Computed properties of MnGe3Te4 (Cmmm)

MnGe3Te4 was modelled from SnGe3Se4 (Cmmm; itself made from GeSe by substitution) by replacing Se by S, then replacing S by Te, then replacing Sn by Mn.

We optimised the atoms and lattice with plane-wave PBE in VASP, keeping the symmetry. For comparison we relaxed it with the machine-learned potential MACE-MPA-0.

Computing times, on virtual CPUs of a shared server
Method | k-points | One run
PBE (VASP) | 5×5×9 | 3.8 min on 4 CPUs
MACE-MPA-0 | n/a | under 1 s on 1 CPU
One run is the wall time to compute the 8-atom cell from scratch, at fixed geometry with those k-points, plus any analysis of its bands, orbitals and charges, which differs between methods.

A machine-learned potential finds that this structure, once disturbed, distorts and gains at least 5 meV per atom. The density of states is a broadened average over interpolated bands, and can be 20% or more from the value at the Fermi level itself. The orbitals' densities at the program's own Fermi level add up to more than the PBE density of states. Two such values in three are over 10% too low, and some by half. The formation energy's elemental references include antiferromagnetic fcc Mn. The spins were started parallel, and another order may lie lower.

data_MnGe3Te4
_symmetry_space_group_name_H-M 'Cmmm'
_symmetry_Int_Tables_number 65
_cell_length_a 8.424
_cell_length_b 11.896
_cell_length_c 4.218
_cell_angle_alpha 90
_cell_angle_beta 90
_cell_angle_gamma 90
loop_
_atom_site_label
_atom_site_fract_x
_atom_site_fract_y
_atom_site_fract_z
Ge1 0.25 0.25 0
Ge2 0 0.5 0.5
Te1 0.2408 0 0
Te2 0 0.2442 0.5
Mn1 0 0 0.5

At 0 K, MACE-MPA-0 finds a vibration that is very soft or unstable.

Property | PBE | MACE-MPA-0
Formation energy (eV/atom) | −0.072 | −0.105
Spin moment per atom (μB) | 0.62 | n/a
Volume per atom (Å³) | 26.42 | 26.55
Bulk modulus (GPa) | n/a | 51
Density of states at E_F (states/eV per atom) | 0.05 | n/a

It has no band gap in PBE, and the states at the Fermi level are mainly Ge p, Te p and Mn d.